Orthorhombic Al2PNbO8 from first principles

This crystal was built from Al2BiSbO8 (Cmmm) by replacing Bi by P, then replacing Sb by Nb.

Method
Our DFT code relaxed the cell in r2SCAN, with our DFT code's soft PAW datasets, plane waves to 500 eV, Gaussian smearing of 0.02 eV. That geometry also served for the hybrid HSE06 (VASP). A copy was also relaxed with PBEsol (our DFT code).

Computing times, on virtual CPUs of a shared AMD EPYC server
Method | k-points | One run
r2SCAN (our DFT code) | 6×6×5 | 31 s on 1 CPU
PBEsol (our DFT code) | 6×6×5 | 25 s on 1 CPU
TASK (VASP) | 6×6×5 | not given
r2SCAN+D3(BJ) (our DFT code) | 6×6×5 | 17 s on 1 CPU
HSE06 (VASP) | 3×3×3 | not given
M06-SX (VASP) | 3×3×3 | not given
RPA@r2SCAN (VASP) | n/a | not given
One run is the wall time to compute the 12-atom cell from scratch, at fixed geometry with those k-points, plus any analysis of its bands, orbitals and charges, which differs between methods. The RPA's time for a cell covers about twenty starts of its program, on the primitive cell and several k-meshes, which count as one run.

A machine-learned potential finds that this structure, once disturbed, distorts and gains at least 16 meV per atom. The formation energy's elemental references include orthorhombic P.

Properties
Property | r2SCAN | HSE06 | PBEsol
Band gap (eV) | 1.41 | 2.59 | 0.92
Formation energy (eV/atom) | −2.724 | n/a | −2.582
Volume per atom (Å³) | 9.12 | n/a | 9.14
Bulk modulus (GPa) | n/a | n/a | 235
Harmonic-mean electron mass (m_e) | 1.062 | n/a | 0.943
Harmonic-mean hole mass (m_e) | 1.87 | n/a | 1.85

In r2SCAN the gap is indirect; the valence edge is mainly O p; the conduction edge is mainly Nb d.

Stability
At 0 K, r2SCAN finds it unstable, with imaginary vibration at the zone centre (down to 191i cm⁻¹). The RPA's numerical error is about 5 meV per atom in a crystal with a clear gap and 15 in one without, or at times three times that, so it doesn't resolve smaller differences. In RPA@r2SCAN (VASP), at the r2SCAN geometry, this crystal's formation energy from the elements is −2.715 eV/atom.

Structure
{"space_group": "Cmmm (No. 65)", "abc_angstrom": [6.118, 6.22, 5.751], "angles": [90, 90, 90], "sites": [["O", "4g", 0.2845, 0, 0], ["O", "4h", 0.3141, 0, 0.5], ["O", "8n", 0, 0.1883, 0.2188], ["Al", "4l", 0, 0.5, 0.237], ["Nb", "2d", 0, 0, 0.5], ["P", "2a", 0, 0, 0]]}

Nb has 6 O at 1.92 to 2.00 Å; Al has 6 O at 1.89 to 1.94 Å; P has 6 O at 1.72 to 1.74 Å.